Relaxed structures: Nb2Pt3

Films of Nb2Pt3 with (001) faces were cut to different thicknesses. Each has the bulk's composition, and bare surfaces. Indices refer to the conventional cell of the ordered crystal (Immm). On the cubic axes of the simpler crystal in which Nb and Pt aren't told apart, (001) is of the type {110}. The in-plane lattice was held at the bulk's, and all atoms relaxed.

The (001) surface of Nb2Pt3 (Immm), 7.1 Å film, relaxed in r2SCAN:
5
Lattice="2.7977 0.0005 0 -0.0007 4.0175 0 0 0 18.6" pbc="T T F"
Pt 1.399 2.009 6.447
Nb 0 0 7.752
Pt 1.399 2.009 9.3
Nb 0 0 10.848
Pt 1.399 2.009 12.153

The (001) surface of Nb2Pt3 (Immm), 7.1 Å film, relaxed in PBEsol:
5
Lattice="2.7806 0.0005 0 -0.0007 4.0015 0 0 0 18.6" pbc="T T F"
Pt 1.39 2.001 6.518
Nb 0 0 7.785
Pt 1.39 2.001 9.3
Nb 0 0 10.815
Pt 1.39 2.001 12.082

The (001) surface of Nb2Pt3 (Immm), 14.2 Å film, relaxed in r2SCAN:
10
Lattice="2.7977 0.0005 0 -0.0007 4.0175 0 0 0 25.6788" pbc="T T F"
Pt 1.399 2.009 6.52
Nb 0 0 7.754
Pt 1.399 2.009 9.293
Nb 0 0 10.801
Pt 1.399 2.009 12.094
Pt 0 0 13.585
Nb 1.399 2.009 14.878
Pt 0 0 16.386
Nb 1.399 2.009 17.925
Pt 0 0 19.159

The (001) surface of Nb2Pt3 (Immm), 14.2 Å film, relaxed in PBEsol:
10
Lattice="2.7806 0.0005 0 -0.0007 4.0015 0 0 0 25.6788" pbc="T T F"
Pt 1.39 2.001 6.589
Nb 0 0 7.81
Pt 1.39 2.001 9.327
Nb 0 0 10.813
Pt 1.39 2.001 12.1
Pt 0 0 13.579
Nb 1.39 2.001 14.866
Pt 0 0 16.352
Nb 1.39 2.001 17.868
Pt 0 0 19.09

The (001) surface of Nb2Pt3 (Immm), 21.2 Å film, relaxed in r2SCAN:
15
Lattice="2.7977 0.0005 0 -0.0007 4.0175 0 0 0 32.7577" pbc="T T F"
Pt 1.399 2.009 6.488
Nb 0 0 7.732
Pt 1.399 2.009 9.262
Nb 0 0 10.762
Pt 1.399 2.009 12.07
Pt 0 0 13.563
Nb 1.399 2.009 14.85
Pt 0 0 16.379
Nb 1.399 2.009 17.908
Pt 0 0 19.195
Pt 1.399 2.009 20.687
Nb 0 0 21.996
Pt 1.399 2.009 23.496
Nb 0 0 25.025
Pt 1.399 2.009 26.27

The (001) surface of Nb2Pt3 (Immm), 21.2 Å film, relaxed in PBEsol:
15
Lattice="2.7806 0.0005 0 -0.0007 4.0015 0 0 0 32.7577" pbc="T T F"
Pt 1.39 2.001 6.587
Nb 0 0 7.817
Pt 1.39 2.001 9.328
Nb 0 0 10.805
Pt 1.39 2.001 12.111
Pt 0 0 13.589
Nb 1.39 2.001 14.872
Pt 0 0 16.379
Nb 1.39 2.001 17.886
Pt 0 0 19.169
Pt 1.39 2.001 20.647
Nb 0 0 21.952
Pt 1.39 2.001 23.43
Nb 0 0 24.941
Pt 1.39 2.001 26.171
